Monoclinic PtNi2Cu3 from first principles

The starting structure is that of Ni (Fm-3m), with 1/2 of the Ni replaced by Cu and 1/6 of the Ni replaced by Pt in one ordered arrangement.

How was it computed?
PBEsol: plane-wave DFT, gave the structure
HSE06: hybrid DFT, at the PBEsol geometry
MACE-MPA-0: machine-learned potential, relaxed for itself

Computing times, on virtual CPUs of a shared AMD EPYC server
Method | k-points | One run
PBEsol | 15×8×15 | 1.7 min on 2 CPUs
r2SCAN | 15×8×15 | 1.8 min on 2 CPUs
HSE06 | 14×8×14 | 2.8 min on 16 CPUs
HSE03 | 14×8×14 | 1.7 min on 16 CPUs
MACE-MPA-0 | n/a | under 1 s on 1 CPU
PBEsol+DMFT (w2dynamics) | 14×8×14 | not given
One run is the wall time to compute the 6-atom cell from scratch, at fixed geometry with those k-points, plus any analysis of its bands, orbitals and charges, which differs between methods. DMFT's k-points and times are for primitive cells, which can have fewer atoms, and one run covers its bands and all the iterations of its loop.

The properties listed below are for a state with no moment on Ni. HSE06 tends to make a metal's bands too wide and its moments too large, so a GGA is often nearer to measurement. The density of states is a broadened average over interpolated bands, and can be 20% or more from the value at the Fermi level itself. A review of the runs doubts the density of states and formation energy from HSE06, HSE03 and r2SCAN, as a missing or small moment may come from starting with too little spin, or none.

What does the calculation predict?
Property | Method and value
Formation energy (eV/atom) | PBEsol gives −0.022, MACE-MPA-0 gives −0.031
Volume per atom (Å³) | PBEsol gives 11.70, MACE-MPA-0 gives 12.35
Bulk modulus (GPa) | PBEsol gives 207, MACE-MPA-0 gives 165
Density of states at E_F (states/eV per atom) | PBEsol gives 1.04, HSE06 gives 0.44
Shear modulus (GPa) | PBEsol gives 75, MACE-MPA-0 gives 65
Debye temperature from elasticity (K) | PBEsol gives 370, MACE-MPA-0 gives 348

It has no band gap in PBEsol, and the states at the Fermi level are mainly Ni d. It has none in HSE06 or HSE03 either. Dynamical mean-field theory (PBEsol+DMFT in w2dynamics; U = 8.5 eV and J = 0.93 eV on Ni d) describes the paramagnet at 600 K. Such results depend on U and J. The paramagnet is a Fermi liquid. It has a mass enhancement of 1.8 and no large unscreened d moment.

What is known of its stability?
At 0 K, PBEsol finds no imaginary vibration at the zone centre.

Where are the atoms?
data_PtNi2Cu3
_symmetry_space_group_name_H-M 'Cm'
_symmetry_Int_Tables_number 8
_cell_length_a 10.818
_cell_length_b 2.604
_cell_length_c 5.128
_cell_angle_alpha 90
_cell_angle_beta 103.66
_cell_angle_gamma 90
loop_
_atom_site_label
_atom_site_fract_x
_atom_site_fract_y
_atom_site_fract_z
Ni1 0.6643 0 0.3322
Ni2 0.0003 0 0.4929
Cu1 0.9957 0 0.0065
Cu2 0.338 0 0.6585
Cu3 0.3357 0 0.1782
Pt1 0.6662 0 0.8317